Relaxed structures: Sr2HfTiO6

The crystal structure of Sr2HfTiO6 was changed from P4/mmm to I4/m or P4mm. The composition was held, and the atoms and the lattice relaxed within each structure's symmetry.

Sr2HfTiO6 (P4/mmm), unstable to distortion according to a learned potential, relaxed in PBE (VASP):
{"group": "P4/mmm", "cell": {"a": 4.059, "c": 8.049}, "sites": [["Hf", "1c", 0.5, 0.5, 0], ["O", "2e", 0, 0.5, 0.5], ["O", "2f", 0, 0.5, 0], ["O", "2h", 0.5, 0.5, 0.2598], ["Sr", "2g", 0, 0, 0.2622], ["Ti", "1d", 0.5, 0.5, 0.5]]}

Sr2HfTiO6 (P4/mmm), unstable to distortion according to a learned potential, relaxed in PBE+U (SIESTA):
{"group": "P4/mmm", "cell": {"a": 4.07, "c": 8.077}, "sites": [["Hf", "1c", 0.5, 0.5, 0], ["O", "2e", 0, 0.5, 0.5], ["O", "2f", 0, 0.5, 0], ["O", "2h", 0.5, 0.5, 0.2591], ["Sr", "2g", 0, 0, 0.261], ["Ti", "1d", 0.5, 0.5, 0.5]]}

Sr2HfTiO6 (I4/m), relaxed in PBE (VASP):
{"group": "I4/m", "cell": {"a": 5.67, "c": 8.121}, "sites": [["Hf", "2b", 0, 0, 0.5], ["O", "4e", 0, 0, 0.2443], ["O", "8h", 0.2041, 0.7163, 0], ["Sr", "4d", 0, 0.5, 0.25], ["Ti", "2a", 0, 0, 0]]}

Sr2HfTiO6 (P4mm), unstable to distortion according to a learned potential, relaxed in PBE (VASP):
{"group": "P4mm", "cell": {"a": 4.053, "c": 8.082}, "sites": [["Hf", "1a", 0, 0, 0.7456], ["O", "1a", 0, 0, 0.479], ["O", "1a", 0, 0, 0.9985], ["O", "2c", 0, 0.5, 0.2389], ["O", "2c", 0, 0.5, 0.7302], ["Sr", "1b", 0.5, 0.5, 0.0149], ["Sr", "1b", 0.5, 0.5, 0.4893], ["Ti", "1a", 0, 0, 0.2467]]}
